Crystal record: MnNi5 (P-6m2)

MnNi5 was built from CoNi5 (P-6m2) by replacing Co by Mn.

Method
Structure relaxed by r2SCAN in our DFT code. Relaxed separately: the hybrid HSE06 (our DFT code) and PBEsol (our DFT code).

Computing times, on virtual CPUs of a shared AMD EPYC server
Method | k-points | One run
r2SCAN (our DFT code) | 17×17×3 | 2.2 min on 1 CPU
PBEsol (our DFT code) | 17×17×3 | 60 s on 1 CPU
OFR2 (VASP) | 17×17×3 | not given
revTPSS (VASP) | 17×17×3 | not given
HSE06 (our DFT code) | 14×14×3 | 76 s on 12 CPUs
One run is the wall time to compute the 6-atom cell from scratch, at fixed geometry with those k-points, plus any analysis of its bands, orbitals and charges, which differs between methods.

r2SCAN tends to overstate a metal's moments. The formation energy's elemental references include antiferromagnetic fcc Mn. HSE06 tends to make a metal's bands too wide and its moments too large, so a GGA is often nearer to measurement. The density of states is a broadened average over interpolated bands, and can be 20% or more from the value at the Fermi level itself. Bulk MnNi5 was computed with parallel spins. At its relaxed geometry under PBEsol, the lower of two antiparallel starts ends within 15 meV per magnetic atom, so the true order is left open. That test may not hold for r2SCAN, which finds much larger moments.

Structure
data_MnNi5
_symmetry_space_group_name_H-M 'P-6m2'
_symmetry_Int_Tables_number 187
_cell_length_a 2.523
_cell_length_b 2.523
_cell_length_c 12.097
_cell_angle_alpha 90
_cell_angle_beta 90
_cell_angle_gamma 120
loop_
_atom_site_label
_atom_site_fract_x
_atom_site_fract_y
_atom_site_fract_z
Mn1 0.6667 0.3333 0
Ni1 0 0 0.5
Ni2 0.6667 0.3333 0.3352
Ni3 0 0 0.1694

Properties
Property | Method and value
Formation energy (eV/atom) | r2SCAN gives 0.049, HSE06 gives −0.037, PBEsol gives 0.025
Spin moment per atom (μB) | r2SCAN gives 1.19, HSE06 gives 1.43, PBEsol gives 0.50
Volume per atom (Å³) | r2SCAN gives 11.12, HSE06 gives 12.09, PBEsol gives 10.37
Bulk modulus (GPa) | PBEsol gives 239
Density of states at E_F (states/eV per atom) | r2SCAN gives 1.21, HSE06 gives 0.36, PBEsol gives 1.70
Shear modulus (GPa) | PBEsol gives 96

It has no band gap in r2SCAN, and the states at the Fermi level are mainly Ni d. It has none in HSE06 either.

Stability
At 0 K, r2SCAN finds no imaginary vibration at the zone centre. In r2SCAN it is unstable against its elements.